Relaxed structures from a DFT study of B on O's site in SiO2 (P3221)

They can include metastable forms and reference structures, such as a clean host or a free molecule. Learned potentials proposed many of the starting structures, and made any amorphous part.

A periodic cell (48 O and 24 Si atoms), relaxed in DD-RSH-CAM:
72
Lattice="-4.9196 -8.521 0 -9.8392 0 0 0 0 -10.8317" pbc="T T T"
O -11.993 -6.1 -10.185
O -7.074 -6.039 -10.169
O -9.585 -1.799 -10.166
O -4.658 -1.762 -10.15
O -9.525 -6.741 -9.721
O -4.62 -6.719 -9.711
O -7.118 -2.484 -9.723
O -2.207 -2.504 -9.735
Si -10.949 -6.497 -9.051
Si -6.042 -6.483 -9.041
Si -8.529 -2.204 -9.043
Si -3.608 -2.218 -9.042
O -11.407 -7.83 -8.315
O -6.532 -7.826 -8.347
O -4.115 -3.551 -8.341
O -9.001 -3.524 -8.297
O -10.853 -5.317 -7.987
O -8.405 -1.018 -7.987
O -5.941 -5.342 -7.935
O -3.462 -1.076 -7.94
Si -12.382 -8.494 -7.247
Si -7.46 -8.504 -7.246
Si -9.954 -4.24 -7.242
Si -5.032 -4.239 -7.238
O -13.272 -7.37 -6.565
O -8.377 -7.407 -6.55
O -10.9 -3.169 -6.549
O -5.968 -3.163 -6.538
O -9.063 -4.946 -6.127
O -4.101 -4.908 -6.135
O -6.606 -0.698 -6.119
O -1.629 -0.675 -6.139
Si -8.596 -6.296 -5.43
Si -3.655 -6.266 -5.443
Si -6.114 -2.04 -5.423
Si -1.186 -2.032 -5.439
O -9.622 -1.805 -4.726
O -4.719 -1.772 -4.713
O -12.164 -6 -4.611
O -7.25 -6.021 -4.635
O -9.708 -6.794 -4.406
O -4.779 -6.771 -4.439
O -2.26 -2.482 -4.355
O -7.166 -2.511 -4.324
Si -11.052 -6.526 -3.604
Si -6.119 -6.508 -3.629
Si -8.573 -2.27 -3.625
Si -3.647 -2.229 -3.626
O -11.529 -7.887 -2.937
O -6.552 -7.869 -2.928
O -9.047 -3.624 -2.94
O -4.111 -3.575 -2.922
O -10.827 -5.439 -2.462
O -5.906 -5.394 -2.512
O -8.443 -1.143 -2.505
O -3.502 -1.09 -2.519
Si -9.935 -4.301 -1.804
Si -4.992 -4.298 -1.812
Si -7.503 -0.06 -1.818
Si -2.56 -0.018 -1.819
O -13.335 -7.5 -1.09
O -8.377 -7.424 -1.12
O -10.867 -3.212 -1.114
O -5.915 -3.244 -1.063
O -6.549 -0.75 -0.75
O -4.031 -4.991 -0.748
O -8.986 -4.941 -0.694
O -1.648 -0.723 -0.721
Si -13.418 -6.327 -0.018
Si -8.491 -6.288 -0.011
Si -10.997 -2.062 -0.019
Si -6.061 -2.064 -0.006

A periodic cell (1 B, 47 O and 24 Si atoms, charge +2, atomic moments summing to 0.6 μB), relaxed in r2SCAN:
72
Lattice="-4.9196 -8.521 0 -9.8392 0 0 0 0 -10.8317" pbc="T T T"
Si -3.527 -6.109 -10.708
Si -10.957 -2.253 -10.729
O -6.968 -6.269 -10.583
O -4.532 -1.79 -10.237
O -11.887 -5.988 -10.098
O -9.482 -2.139 -10.016
O -9.396 -6.804 -9.816
O -6.86 -2.911 -9.647
O -2.148 -2.735 -9.583
O -4.61 -5.976 -9.493
Si -6.188 -6.009 -9.204
Si -10.766 -6.464 -9.057
Si -8.317 -2.278 -8.992
Si -3.477 -2.014 -9.026
B -6.845 -4.086 -8.656
O -3.138 -0.594 -8.384
O -11.196 -7.764 -8.215
O -8.25 -3.78 -8.158
O -6.539 -7.005 -8.005
O -10.496 -5.223 -8.05
O -8.067 -1.09 -8.018
O -4.165 -2.977 -7.933
Si -7.353 -8.204 -7.267
Si -12.265 -8.397 -7.199
Si -9.6 -4.307 -7.127
Si -5.25 -3.842 -7.147
O -13.407 -7.356 -6.807
O -10.317 -2.928 -6.791
O -4.524 -5.021 -6.374
O -1.429 -0.56 -6.373
O -8.487 -7.543 -6.346
O -6.212 -2.999 -6.185
O -8.965 -5.024 -5.877
O -6.637 -0.453 -5.885
Si -3.941 -6.334 -5.619
Si -10.792 -1.888 -5.609
Si -8.778 -6.485 -5.171
Si -6.122 -1.769 -5.117
O -5.081 -6.941 -4.684
O -12.486 -6.046 -4.706
O -2.138 -2.538 -4.716
O -9.5 -1.56 -4.709
O -4.587 -1.589 -4.676
O -10.077 -6.97 -4.383
O -7.563 -6.289 -4.167
O -7.075 -2.16 -3.886
Si -3.459 -2.351 -3.795
Si -11.419 -6.558 -3.601
Si -6.164 -6.726 -3.526
Si -8.637 -2.128 -3.466
O -4.069 -3.765 -3.297
O -9.162 -3.598 -3.081
O -6.316 -8.138 -2.773
O -11.924 -7.818 -2.714
O -11.095 -5.345 -2.603
O -5.753 -5.581 -2.479
O -3.159 -1.525 -2.448
O -8.77 -1.164 -2.168
Si -4.822 -4.374 -2.007
Si -10.014 -4.366 -1.949
Si -2.416 -0.294 -1.736
Si -7.778 -0.068 -1.524
O -8.472 -7.757 -1.276
O -5.769 -3.269 -1.257
O -10.85 -3.312 -1.071
O -8.981 -5.154 -0.992
O -3.766 -4.899 -0.908
O -13.517 -7.551 -0.6
O -6.764 -0.895 -0.514
O -1.588 -0.816 -0.442
Si -8.49 -6.5 -0.278
Si -5.892 -2.17 -0.123

A periodic cell (1 B, 47 O and 24 Si atoms, charge +2, atomic moments summing to 0.6 μB), relaxed in r2SCAN:
72
Lattice="-4.9196 -8.521 0 -9.8392 0 0 0 0 -10.8317" pbc="T T T"
Si -3.594 -6.133 -10.704
Si -10.858 -2.273 -10.71
O -7.154 -6.301 -10.477
O -4.395 -1.793 -10.277
O -9.352 -2.213 -10.063
O -12.008 -5.88 -10.008
O -9.644 -7.025 -9.944
O -6.722 -2.904 -9.678
O -4.711 -6.064 -9.524
O -2.019 -2.648 -9.5
Si -6.269 -6.015 -9.175
Si -10.82 -6.389 -9.055
Si -8.178 -2.249 -9.046
Si -3.387 -1.952 -9.018
B -6.709 -4.046 -8.646
O -3.154 -0.499 -8.39
O -10.232 -5.114 -8.252
O -7.918 -0.996 -8.167
O -8.083 -3.684 -8.115
O -11.282 -7.467 -7.963
O -6.641 -6.897 -7.898
O -4.08 -2.922 -7.932
Si -7.338 -8.2 -7.214
Si -9.413 -4.306 -7.168
Si -5.12 -3.852 -7.161
Si -12.294 -8.38 -7.132
O -10.136 -2.957 -6.754
O -13.582 -7.584 -6.636
O -4.37 -5.105 -6.554
O -1.323 -0.622 -6.521
O -8.43 -7.702 -6.156
O -6.007 -3.091 -6.076
O -8.814 -5.128 -5.959
O -6.64 -0.568 -5.905
Si -10.747 -1.911 -5.66
Si -4.187 -6.422 -5.619
Si -8.906 -6.55 -5.144
Si -6.08 -1.814 -5.069
O -5.617 -6.732 -4.945
O -2.194 -2.565 -4.928
O -10.406 -6.848 -4.675
O -9.578 -1.53 -4.614
O -12.925 -6.23 -4.461
O -4.605 -1.497 -4.507
O -7.955 -6.443 -3.856
O -7.112 -2.225 -3.91
Si -3.366 -2.309 -3.839
Si -11.589 -6.559 -3.616
Si -6.382 -6.586 -3.532
Si -8.652 -2.147 -3.433
O -3.943 -3.709 -3.287
O -9.19 -3.611 -3.048
O -11.192 -5.291 -2.718
O -5.885 -5.322 -2.69
O -6.142 -7.901 -2.629
O -11.825 -7.837 -2.64
O -2.782 -1.499 -2.592
Si -4.819 -4.306 -2.082
O -8.7 -1.195 -2.122
Si -10.075 -4.421 -1.968
Si -2.229 -0.266 -1.737
Si -7.718 -0.086 -1.479
O -8.421 -7.906 -1.259
O -5.683 -3.14 -1.337
O -9.107 -5.334 -1.062
O -3.884 -4.983 -0.956
O -10.853 -3.389 -1.006
O -13.479 -7.592 -0.555
O -6.699 -0.866 -0.443
O -1.437 -0.827 -0.441
Si -8.616 -6.644 -0.287
Si -5.781 -2.127 -0.13

A periodic cell (1 B, 47 O and 24 Si atoms, charge +1), relaxed in r2SCAN:
72
Lattice="-4.9196 -8.521 0 -9.8392 0 0 0 0 -10.8317" pbc="T T T"
Si -8.378 -6.36 -10.693
O -4.447 -1.488 -10.355
O -11.915 -6.123 -10.285
O -9.253 -1.885 -10.241
O -6.991 -5.993 -9.92
O -1.977 -2.39 -9.68
O -9.467 -6.767 -9.571
O -4.503 -6.824 -9.647
O -6.729 -2.559 -9.372
Si -3.463 -2.066 -9.176
Si -10.953 -6.488 -9.041
Si -8.398 -2.244 -8.945
Si -5.899 -6.622 -8.849
O -4.278 -3.397 -8.739
O -6.442 -8.063 -8.347
O -11.465 -7.809 -8.262
O -8.88 -3.621 -8.295
Si -5.753 -3.4 -8.055
O -10.946 -5.246 -8.005
O -3.503 -1.093 -7.898
O -8.34 -1.106 -7.839
B -5.533 -5.267 -7.422
Si -7.479 -8.512 -7.191
Si -10.002 -4.196 -7.245
Si -12.448 -8.409 -7.142
O -5.985 -2.421 -6.816
O -8.366 -7.272 -6.667
O -10.929 -3.017 -6.666
O -13.572 -7.386 -6.644
O -4.75 -5.147 -6.301
O -9.161 -4.855 -6.048
O -1.764 -0.607 -5.933
O -6.72 -0.289 -5.796
Si -3.894 -6.307 -5.46
Si -8.663 -6.261 -5.436
Si -1.226 -2.025 -5.388
Si -6.104 -1.723 -5.364
O -12.296 -5.969 -4.782
O -9.622 -1.834 -4.712
O -4.664 -1.629 -4.664
O -7.303 -5.971 -4.629
O -9.805 -6.857 -4.477
O -7.113 -2.517 -4.387
O -4.831 -6.78 -4.256
O -2.263 -2.626 -4.303
Si -11.189 -6.543 -3.71
Si -8.54 -2.359 -3.637
Si -3.667 -2.304 -3.576
Si -6.253 -6.529 -3.545
O -6.738 -7.951 -2.994
O -11.62 -7.928 -2.978
O -8.964 -3.774 -2.997
O -4.295 -3.682 -3.014
O -10.922 -5.452 -2.543
O -8.451 -1.277 -2.437
O -6.098 -5.465 -2.332
O -3.479 -1.303 -2.317
Si -9.878 -4.441 -1.837
Si -5.097 -4.334 -1.773
Si -7.601 -0.069 -1.81
Si -2.506 -0.149 -1.735
O -13.461 -7.456 -1.179
O -10.754 -3.322 -1.07
O -5.959 -3.176 -1.012
O -8.25 -7.615 -0.86
O -1.338 -0.756 -0.8
O -8.901 -5.108 -0.736
O -4.081 -4.94 -0.678
O -6.711 -0.679 -0.571
Si -13.409 -6.325 -0.028
Si -10.748 -2.096 -0.043
Si -5.912 -1.935 -0.012

A periodic cell (1 B, 47 O and 24 Si atoms, charge +2, atomic moments summing to 0.6 μB), relaxed in r2SCAN:
72
Lattice="-4.9196 -8.521 0 -9.8392 0 0 0 0 -10.8317" pbc="T T T"
Si -3.976 -6.245 -10.778
O -10.112 -6.4 -10.143
O -5.429 -6.37 -10.052
O -9.789 -2.085 -10.035
O -4.978 -2.02 -10.017
O -7.354 -3.248 -9.895
O -2.438 -2.732 -9.828
O -12.684 -6.091 -9.648
B -7.8 -4.642 -9.394
Si -8.625 -2.447 -9.065
Si -11.272 -6.515 -9.028
Si -3.786 -2.438 -9.002
Si -6.465 -6.179 -8.849
O -7.292 -7.525 -8.564
O -11.316 -8.031 -8.481
O -8.798 -4.025 -8.402
O -4.214 -3.794 -8.263
O -8.178 -1.362 -8.039
O -3.618 -1.245 -7.943
O -10.914 -5.503 -7.812
O -5.855 -5.64 -7.466
Si -7.331 -0.147 -7.326
Si -2.787 -0.011 -7.342
Si -9.911 -4.507 -7.092
Si -4.907 -4.42 -6.952
O -13.247 -7.529 -6.782
O -10.592 -3.119 -6.697
O -1.456 -0.593 -6.623
O -8.647 -7.721 -6.32
O -5.83 -3.323 -6.239
O -6.474 -0.779 -6.15
O -9.011 -5.162 -5.961
O -3.82 -5.049 -5.95
Si -10.808 -1.821 -5.693
Si -13.285 -6.557 -5.484
Si -5.976 -2.033 -5.276
Si -8.549 -6.548 -5.216
O -9.361 -1.504 -5.056
O -11.842 -6.506 -4.782
O -7.032 -6.392 -4.743
O -4.578 -1.594 -4.635
O -2.024 -2.1 -4.504
O -4.523 -7.107 -4.426
O -7.059 -2.378 -4.133
O -9.457 -6.875 -3.923
Si -8.597 -2.095 -3.752
Si -5.843 -6.571 -3.68
Si -3.374 -1.919 -3.623
Si -10.987 -6.692 -3.431
O -9.352 -3.464 -3.334
O -5.563 -5.134 -3.029
O -3.695 -3.3 -2.862
O -11.492 -7.936 -2.524
O -6.186 -7.63 -2.527
O -11.073 -5.346 -2.53
O -8.66 -1.065 -2.507
O -3.294 -0.743 -2.511
Si -10.161 -4.096 -2.099
Si -4.764 -4.165 -2.05
Si -7.31 -8.286 -1.6
Si -7.722 -0.108 -1.617
O -5.923 -3.249 -1.356
O -11.057 -2.995 -1.339
O -9.049 -4.623 -1.025
O -8.142 -7.098 -0.866
O -3.99 -4.928 -0.862
O -13.54 -7.545 -0.849
O -7.064 -1.038 -0.431
O -1.72 -0.595 -0.391
Si -8.808 -5.891 -0.079
Si -6.227 -2.35 -0.098
Si -1.367 -2.105 -0.017
